Magnetic moments of Zr3TaFe2B (Fd-3m)

The starting structure is that of Ta4Ni2C (Fd-3m), with Ni replaced by Fe, the Ta on one of its sites replaced by Zr, and C replaced by B.

Method
VASP relaxed the atoms and the lattice in PBE, with PBE PAW potentials (B, Fe_pv, Zr_sv, Ta_pv), a 520 eV cutoff, Gaussian smearing of 0.1 eV and 4×4×4 k-points along the computed cell's own vectors. The spins are collinear and spin–orbit coupling is left out, so no moment has an orbital part. An atom's moment is the part within a sphere round it, so the atoms' moments needn't add up to the cell's. In a test, such moments on V to Ni lay typically 0.2 to 0.4 μB from measured ordered moments. In a test, a search of spin orders like the one below ended with antiparallel spins for three in four known antiferromagnets, and with parallel ones for seven in eight ferromagnets.

Computing times, on virtual CPUs of a shared Intel Xeon server
Method | k-points | Work | Runs | Total CPU time
PBE (VASP) | 4×4×4 | 1 cell of 28 atoms, relaxed | 5 | 7.4 h
A total includes any relaxation, mostly from another method's geometry, and further runs for band edges, spin states, other properties or references, whose cells and meshes can differ.

The PBE formation energy is against the pure elements, each relaxed by the same method, and has no fitted corrections. In a test on known compounds, such values lay typically 0.05 eV per atom from measured enthalpies, and over 0.18 in one case of ten. It doesn't show whether the crystal is stable against other compounds.

Structure
The crystal is cubic, Fd-3m (No. 227, origin choice 1), with a = 12.325 Å. These and the sites are of the conventional cell, and the computed one has 28 atoms.

Element | Site | Position | Spin moment in PBE (μB)
B | 16d | 0.1250, 0.1250, 0.6250 | 0.03
Fe | 32e | 0.1738, 0.1738, 0.3262 | 1.41
Zr | 48f | 0, 0, 0.3037 | −0.15
Ta | 16c | 0.1250, 0.1250, 0.1250 | −0.30

Results
Net spin moment of the 28-atom cell: PBE gives 6.90 μB
Formation energy: PBE gives −0.194 eV/atom
Volume: PBE gives 16.72 Å³ per atom

In PBE the state given has parallel spins, and no gap or one of under 0.1 eV. Its spins started with sizes of 3 μB on Fe. The crystal was first relaxed from a start with parallel spins, and two other patterns of signs were then tried at that geometry. The first state is the one given. The nearest other had antiparallel spins that cancel, and lay 18 meV per atom of Fe above it. An order that wasn't tried may lie lower. The relaxation kept the symmetry of the atoms and their starting spins. Any distortions of under 0.02 Å were then averaged out.